Crystal record: BiSbAs2Cl2 (P-1)

This crystal was modelled from BiAsCl (C2/m; itself made from BiS2 by substitution) by replacing 50% of the Bi by Sb in an ordered pattern.

Structure relaxed by PBE+D3(BJ) in the program VASP. Also run on that structure: the hybrid HSE06@PBE (GPAW) and GLLB-SC (GPAW).

Computing times, on virtual CPUs of a shared server
Method | k-points | One run
PBE+D3(BJ) (VASP) | 3×2×2 | not given
GLLB-SC (GPAW) | 3×2×2 | 3.4 min on 8 CPUs
HSE06@PBE (GPAW) | 2×1×1 | 1.9 min on 6 CPUs
One run is the wall time to compute the 24-atom cell from scratch, at fixed geometry with those k-points, plus any analysis of its bands, orbitals and charges, which differs between methods.

Spin-orbit coupling is left out of the properties listed below, though the crystal holds Bi. A review of the runs doubts the band gap, as the k-points may have missed a band edge, or a crossing of bands.

Triclinic, P-1 (No. 2), with a = 7.957 Å, b = 9.072 Å, c = 9.334 Å, α = 93.7°, β = 102.3°, γ = 102.8°
Cl 2i (0.850, 0.340, 0.061), 2i (0.348, 0.334, 0.054), 2i (0.682, 0.141, 0.596), 2i (0.189, 0.150, 0.587)
As 2i (0.014, 0.934, 0.111), 2i (0.490, 0.062, 0.888), 2i (0.199, 0.428, 0.376), 2i (0.295, 0.577, 0.622)
Sb 2i (0.044, 0.425, 0.751), 2i (0.338, 0.093, 0.262)
Bi 2i (0.462, 0.585, 0.246), 2i (0.844, 0.099, 0.273)

Band gap (eV): PBE+D3(BJ) gives 0.25, HSE06@PBE gives 0.52, GLLB-SC gives 0.51
Formation energy (eV/atom): PBE+D3(BJ) gives −0.386
Volume per atom (Å³): PBE+D3(BJ) gives 26.56

The PBE+D3(BJ) gap is so narrow that the bands may be crossed or inverted.